Relaxed structures: SnP3

Hydrostatic pressure was applied to SnP3. The atoms and the lattice relaxed at each pressure.

SnP3 (R-3m), at 2 GPa, relaxed in PBE:
{"group": "R-3m", "cell": {"a": 7.407, "c": 10.431}, "sites": [["P", "18h", 0.0279, 0.514, 0.7183], ["Sn", "6c", 0, 0, 0.257]]}

SnP3 (R-3m), at 4 GPa, relaxed in PBE:
{"group": "R-3m", "cell": {"a": 7.373, "c": 10.114}, "sites": [["P", "18h", 0.0283, 0.5142, 0.721], ["Sn", "6c", 0, 0, 0.2597]]}

SnP3 (R-3m), at 8 GPa, relaxed in PBE:
{"group": "R-3m", "cell": {"a": 7.305, "c": 9.653}, "sites": [["P", "18h", 0.0286, 0.5143, 0.7256], ["Sn", "6c", 0, 0, 0.2646]]}
